Relaxed structures: AgCu2Au

Biaxial strain was applied to AgCu2Au in the (10-10) plane. Positive strain is tensile. Indices refer to the conventional cell of the ordered crystal (P3m1). The atoms and the rest of the lattice relaxed, so that the only stress is the imposed one.

AgCu2Au (P3m1), relaxed in PBEsol (Quantum ESPRESSO) (doubtful):
{"group": "P3m1", "cell": {"a": 2.753, "c": 8.727}, "sites": [["Ag", "1b", "1/3", "2/3", 0.2329], ["Au", "1a", 0, 0, 0.5164], ["Cu", "1a", 0, 0, 0.9843], ["Cu", "1c", "2/3", "1/3", 0.7664]]}

AgCu2Au (P3m1), -2.4% biaxial strain in the (10-10) plane, relaxed in PBEsol (Quantum ESPRESSO) (doubtful):
{"group": "Cm", "cell": {"a": 4.917, "b": 2.687, "c": 8.517, "beta": 90.06}, "sites": [["Ag", "2a", 0.3205, 0, 0.2332], ["Au", "2a", 0.4997, 0.5, 0.516], ["Cu", "2a", 0.0001, 0, 0.9846], ["Cu", "2a", 0.1797, 0.5, 0.7662]]}

AgCu2Au (P3m1), -1.2% biaxial strain in the (10-10) plane, relaxed in PBEsol (Quantum ESPRESSO) (doubtful):
{"group": "Cm", "cell": {"a": 4.842, "b": 2.72, "c": 8.622, "beta": 90.09}, "sites": [["Ag", "2a", 0.3271, 0, 0.2331], ["Au", "2a", 0.4995, 0.5, 0.5161], ["Cu", "2a", 0.0001, 0, 0.9845], ["Cu", "2a", 0.1734, 0.5, 0.7662]]}

AgCu2Au (P3m1), +1.2% biaxial strain in the (10-10) plane, relaxed in PBEsol (Quantum ESPRESSO) (doubtful):
{"group": "Cm", "cell": {"a": 4.714, "b": 2.786, "c": 8.831, "beta": 90.22}, "sites": [["Ag", "2a", 0.1617, 0.5, 0.2327], ["Au", "2a", 0.4992, 0.5, 0.5169], ["Cu", "2a", 0.0004, 0, 0.9839], ["Cu", "2a", 0.3387, 0, 0.7665]]}

AgCu2Au (P3m1), +2.4% biaxial strain in the (10-10) plane, relaxed in PBEsol (Quantum ESPRESSO) (doubtful):
{"group": "Cm", "cell": {"a": 4.664, "b": 2.819, "c": 8.936, "beta": 91.0}, "sites": [["Ag", "2a", 0.1577, 0.5, 0.2322], ["Au", "2a", 0.4974, 0.5, 0.5172], ["Cu", "2a", 0.002, 0, 0.9838], ["Cu", "2a", 0.3429, 0, 0.7668]]}

AgCu2Au (P3m1), +2.4% biaxial strain in the (10-10) plane, other dimensions held, relaxed in PBEsol (Quantum ESPRESSO) (doubtful):
{"group": "Cm", "cell": {"a": 4.769, "b": 2.819, "c": 8.936, "beta": 90.0}, "sites": [["Ag", "2a", 0.1612, 0.5, 0.2323], ["Au", "2a", 0.4998, 0.5, 0.5177], ["Cu", "2a", 0.0001, 0, 0.9834], ["Cu", "2a", 0.3389, 0, 0.7667]]}
